Crystal record: Fe2ZnGa (I4/mmm)

The starting structure is a calculated one from the Alexandria database (agm005760523).

We optimised the atoms and lattice with plane-wave PBEsol in our DFT code, keeping the symmetry. We then ran the hybrid HSE06 (our DFT code) and r2SCAN (VASP) on the result. For comparison we relaxed it with the machine-learned potential PET-OMat-S.

Computing times, on virtual CPUs of a shared AMD EPYC server
Method | k-points | One run
PBEsol (our DFT code) | 9×9×2 | 74 s on 1 CPU
r2SCAN (VASP) | 9×9×2 | not given
SCAN+rVV10 (VASP) | 9×9×2 | not given
HSE06 (our DFT code) | 9×9×2 | 85 s on 16 CPUs
HISS (our DFT code) | 9×9×2 | 48 s on 16 CPUs
PET-OMat-S | n/a | under 1 s on 1 CPU
PBEsol+DMFT (w2dynamics) | 10×10×10 | not given
One run is the wall time to compute the 16-atom cell from scratch, at fixed geometry with those k-points, plus any analysis of its bands, orbitals and charges, which differs between methods. DMFT's k-points and times are for primitive cells, which can have fewer atoms, and one run covers its bands and all the iterations of its loop.

HSE06 tends to make a metal's bands too wide and its moments too large, so a GGA is often nearer to measurement. The density of states is a broadened average over interpolated bands, and can be 20% or more from the value at the Fermi level itself. Bulk Fe2ZnGa was computed with one antiparallel order, which can lower its symmetry. At its relaxed geometry under PBEsol, the parallel order ends about 20 meV per magnetic atom higher, and no other order was tried.

data_Fe2ZnGa
_symmetry_space_group_name_H-M 'I4/mmm'
_symmetry_Int_Tables_number 139
_cell_length_a 3.54
_cell_length_b 3.54
_cell_length_c 15.713
_cell_angle_alpha 90
_cell_angle_beta 90
_cell_angle_gamma 90
loop_
_atom_site_label
_atom_site_fract_x
_atom_site_fract_y
_atom_site_fract_z
Fe1 0 0.5 0
Fe2 0 0 0.1196
Zn1 0 0.5 0.25
Ga1 0 0 0.3843

Property | Method and value
Formation energy (eV/atom) | PBEsol gives −0.073, PET-OMat-S gives −0.046
Volume per atom (Å³) | PBEsol gives 12.31, PET-OMat-S gives 12.92
Bulk modulus (GPa) | PET-OMat-S gives 115
Density of states within 0.4 eV of E_F (states/eV per atom) | PBEsol gives 0.65, HSE06 gives 0.26, r2SCAN gives 0.41

It has no band gap in PBEsol, and the states at the Fermi level are mainly Fe d. It has none in HSE06 or HISS either. Dynamical mean-field theory (PBEsol+DMFT in w2dynamics; U = 6.6 eV and J = 0.82 eV on Fe d) describes the paramagnet at 600 K. Such results depend on U and J. The paramagnet is a bad metal, in which d electrons of Fe scatter too strongly to form quasiparticles, so it has no mass enhancement. It has unscreened d moments of up to 1.9 μB.

At 0 K, PBEsol finds almost no stiffness against one strain.